Magnetic moments of ScFeNiSi3 (I4/mmm)

The starting structure is that of ScNi2Si3 (I4/mmm), with the Ni on one of its sites replaced by Fe.

Method
VASP relaxed the atoms and the lattice in PBE, with PBE PAW potentials (Si, Sc_sv, Fe_pv, Ni_pv), a 520 eV cutoff, Gaussian smearing of 0.1 eV and 7×7×7 k-points along the computed cell's own vectors. The spins are collinear and spin–orbit coupling is left out, so no moment has an orbital part. An atom's moment is the part within a sphere round it, so the atoms' moments needn't add up to the cell's.

Computing times, on virtual CPUs of a shared Intel Xeon server
Method | k-points | Work | Runs | Total CPU time
PBE (VASP) | 7×7×7 | 1 cell of 12 atoms, relaxed | 6 | 2.9 h
A total includes any relaxation, mostly from another method's geometry, and further runs for band edges, spin states, other properties or references, whose cells and meshes can differ.

The PBE formation energy is against the pure elements, each relaxed by the same method, and has no fitted corrections. In a test on known compounds, such values lay typically 0.05 eV per atom from measured enthalpies, and over 0.18 in one case of ten. It doesn't show whether the crystal is stable against other compounds.

Structure
The crystal is tetragonal, I4/mmm (No. 139), with a = 3.843 Å, c = 23.452 Å. These and the sites are of the conventional cell, and the computed one has 12 atoms.

Element | Site | Position | Spin moment in PBE (μB)
Si | 8g | 0, 1/2, 0.0511 | 0.00
Si | 4e | 0, 0, 0.3060 | 0.00
Sc | 4e | 0, 0, 0.1513 | 0.00
Fe | 4e | 0, 0, 0.4009 | 0.00
Ni | 4d | 0, 1/2, 1/4 | 0.00

Results
Net spin moment of the 12-atom cell: PBE gives 0.00 μB
Formation energy: PBE gives −0.547 eV/atom
Volume: PBE gives 14.43 Å³ per atom

In PBE the state given has no atom with a moment of 0.1 μB or more, and no gap or one of under 0.1 eV. Its spins started with sizes of 3 μB on Fe and 1.5 μB on Ni. The crystal was first relaxed from a start with parallel spins, and two other patterns of signs were then tried at that geometry. Both ended with much the same moments as the first. An order that wasn't tried may lie lower. The relaxation kept the symmetry of the atoms and their starting spins. Any distortions of under 0.02 Å were then averaged out.